Relaxed structures: BaCaCu2Si2

In BaCaCu2Si2, every Ca atom was replaced by Mg, Sc or Sr. Each began in the structure of BaCaCu2Si2, and the atoms and the lattice relaxed within its symmetry.

BaCaCu2Si2 (P-3m1), relaxed in PBEsol (our DFT code):
{"group": "P-3m1", "cell": {"a": 4.07, "c": 9.083}, "sites": [["Ba", "1a", 0, 0, 0], ["Ca", "1b", 0, 0, 0.5], ["Cu", "2d", "1/3", "2/3", 0.2765], ["Si", "2d", "1/3", "2/3", 0.7302]]}

BaCaCu2Si2 (P-3m1), relaxed in PBEsol+D3 (GPAW):
{"group": "P-3m1", "cell": {"a": 4.07, "c": 8.866}, "sites": [["Ba", "1a", 0, 0, 0], ["Ca", "1b", 0, 0, 0.5], ["Cu", "2d", "1/3", "2/3", 0.2802], ["Si", "2d", "1/3", "2/3", 0.7278]]}

BaCaCu2Si2 (P-3m1), relaxed in N12 (VASP) (doubtful: it relaxed to a cell whose proportions differ from the given one's by over 8%):
{"group": "P-3m1", "cell": {"a": 4.12, "c": 8.617}, "sites": [["Ba", "1a", 0, 0, 0], ["Ca", "1b", 0, 0, 0.5], ["Cu", "2d", "1/3", "2/3", 0.2847], ["Si", "2d", "1/3", "2/3", 0.7246]]}

BaCaCu2Si2 (P-3m1), relaxed in r2SCAN+SOC (our DFT code):
{"group": "P-3m1", "cell": {"a": 4.099, "c": 9.257}, "sites": [["Ba", "1a", 0, 0, 0], ["Ca", "1b", 0, 0, 0.5], ["Cu", "2d", "1/3", "2/3", 0.2762], ["Si", "2d", "1/3", "2/3", 0.7297]]}

BaCaCu2Si2 (P-3m1), relaxed in HSE06 (our DFT code):
{"group": "P-3m1", "cell": {"a": 4.147, "c": 9.182}, "sites": [["Ba", "1a", 0, 0, 0], ["Ca", "1b", 0, 0, 0.5], ["Cu", "2d", "1/3", "2/3", 0.2767], ["Si", "2d", "1/3", "2/3", 0.7312]]}

BaCaCu2Si2 (P-3m1), relaxed in HISS (our DFT code):
{"group": "P-3m1", "cell": {"a": 4.142, "c": 9.207}, "sites": [["Ba", "1a", 0, 0, 0], ["Ca", "1b", 0, 0, 0.5], ["Cu", "2d", "1/3", "2/3", 0.2763], ["Si", "2d", "1/3", "2/3", 0.7317]]}

BaMgCu2Si2 (P-3m1), relaxed in r2SCAN+SOC (our DFT code):
{"group": "P-3m1", "cell": {"a": 4.187, "c": 7.717}, "sites": [["Ba", "1a", 0, 0, 0], ["Cu", "2d", "1/3", "2/3", 0.3479], ["Mg", "1b", 0, 0, 0.5], ["Si", "2d", "1/3", "2/3", 0.6919]]}

BaMgCu2Si2 (P-3m1), relaxed in HISS (our DFT code):
{"group": "P-3m1", "cell": {"a": 4.216, "c": 7.663}, "sites": [["Ba", "1a", 0, 0, 0], ["Cu", "2d", "1/3", "2/3", 0.3479], ["Mg", "1b", 0, 0, 0.5], ["Si", "2d", "1/3", "2/3", 0.6924]]}

BaScCu2Si2 (P-3m1), relaxed in PBEsol (our DFT code):
{"group": "P-3m1", "cell": {"a": 4.184, "c": 7.698}, "sites": [["Ba", "1a", 0, 0, 0], ["Cu", "2d", "1/3", "2/3", 0.3346], ["Sc", "1b", 0, 0, 0.5], ["Si", "2d", "1/3", "2/3", 0.6872]]}

BaScCu2Si2 (P-3m1), relaxed in r2SCAN+SOC (our DFT code):
{"group": "P-3m1", "cell": {"a": 4.216, "c": 7.813}, "sites": [["Ba", "1a", 0, 0, 0], ["Cu", "2d", "1/3", "2/3", 0.3372], ["Sc", "1b", 0, 0, 0.5], ["Si", "2d", "1/3", "2/3", 0.6873]]}

BaScCu2Si2 (P-3m1), relaxed in HSE06 (our DFT code):
{"group": "P-3m1", "cell": {"a": 4.245, "c": 7.783}, "sites": [["Ba", "1a", 0, 0, 0], ["Cu", "2d", "1/3", "2/3", 0.3359], ["Sc", "1b", 0, 0, 0.5], ["Si", "2d", "1/3", "2/3", 0.6873]]}

BaScCu2Si2 (P-3m1), relaxed in HISS (our DFT code):
{"group": "P-3m1", "cell": {"a": 4.237, "c": 7.774}, "sites": [["Ba", "1a", 0, 0, 0], ["Cu", "2d", "1/3", "2/3", 0.3363], ["Sc", "1b", 0, 0, 0.5], ["Si", "2d", "1/3", "2/3", 0.6872]]}

BaSrCu2Si2 (P-3m1), relaxed in PBEsol+D3 (GPAW):
{"group": "P-3m1", "cell": {"a": 4.078, "c": 9.399}, "sites": [["Ba", "1a", 0, 0, 0], ["Cu", "2d", "1/3", "2/3", 0.2623], ["Si", "2d", "1/3", "2/3", 0.7405], ["Sr", "1b", 0, 0, 0.5]]}

BaSrCu2Si2 (P-3m1), relaxed in N12 (VASP):
{"group": "P-3m1", "cell": {"a": 4.104, "c": 9.335}, "sites": [["Ba", "1a", 0, 0, 0], ["Cu", "2d", "1/3", "2/3", 0.2626], ["Si", "2d", "1/3", "2/3", 0.7403], ["Sr", "1b", 0, 0, 0.5]]}

BaSrCu2Si2 (P-3m1), relaxed in r2SCAN+SOC (our DFT code):
{"group": "P-3m1", "cell": {"a": 4.133, "c": 9.661}, "sites": [["Ba", "1a", 0, 0, 0], ["Cu", "2d", "1/3", "2/3", 0.262], ["Si", "2d", "1/3", "2/3", 0.7406], ["Sr", "1b", 0, 0, 0.5]]}

BaSrCu2Si2 (P-3m1), relaxed in HSE06 (our DFT code):
{"group": "P-3m1", "cell": {"a": 4.169, "c": 9.677}, "sites": [["Ba", "1a", 0, 0, 0], ["Cu", "2d", "1/3", "2/3", 0.2614], ["Si", "2d", "1/3", "2/3", 0.7414], ["Sr", "1b", 0, 0, 0.5]]}

BaSrCu2Si2 (P-3m1), relaxed in HISS (our DFT code):
{"group": "P-3m1", "cell": {"a": 4.166, "c": 9.681}, "sites": [["Ba", "1a", 0, 0, 0], ["Cu", "2d", "1/3", "2/3", 0.2614], ["Si", "2d", "1/3", "2/3", 0.7413], ["Sr", "1b", 0, 0, 0.5]]}

BaSrCu2Si2 (P-3m1), held on the lattice of BaCaCu2Si2, relaxed in r2SCAN (our DFT code):
{"group": "P-3m1", "cell": {"a": 4.1, "c": 9.263}, "sites": [["Ba", "1a", 0, 0, 0], ["Cu", "2d", "1/3", "2/3", 0.2631], ["Si", "2d", "1/3", "2/3", 0.74], ["Sr", "1b", 0, 0, 0.5]]}

BaSrCu2Si2 (P-3m1), held on the lattice of BaCaCu2Si2, relaxed in PBEsol (our DFT code):
{"group": "P-3m1", "cell": {"a": 4.07, "c": 9.083}, "sites": [["Ba", "1a", 0, 0, 0], ["Cu", "2d", "1/3", "2/3", 0.2629], ["Si", "2d", "1/3", "2/3", 0.7408], ["Sr", "1b", 0, 0, 0.5]]}

BaSrCu2Si2 (P-3m1), held on the lattice of BaCaCu2Si2, relaxed in r2SCAN+SOC (our DFT code):
{"group": "P-3m1", "cell": {"a": 4.099, "c": 9.257}, "sites": [["Ba", "1a", 0, 0, 0], ["Cu", "2d", "1/3", "2/3", 0.2631], ["Si", "2d", "1/3", "2/3", 0.7401], ["Sr", "1b", 0, 0, 0.5]]}

BaSrCu2Si2 (P-3m1), held on the lattice of BaCaCu2Si2, relaxed in HSE06 (our DFT code):
{"group": "P-3m1", "cell": {"a": 4.147, "c": 9.182}, "sites": [["Ba", "1a", 0, 0, 0], ["Cu", "2d", "1/3", "2/3", 0.263], ["Si", "2d", "1/3", "2/3", 0.7408], ["Sr", "1b", 0, 0, 0.5]]}

BaSrCu2Si2 (P-3m1), held on the lattice of BaCaCu2Si2, relaxed in HISS (our DFT code):
{"group": "P-3m1", "cell": {"a": 4.142, "c": 9.207}, "sites": [["Ba", "1a", 0, 0, 0], ["Cu", "2d", "1/3", "2/3", 0.2629], ["Si", "2d", "1/3", "2/3", 0.7407], ["Sr", "1b", 0, 0, 0.5]]}
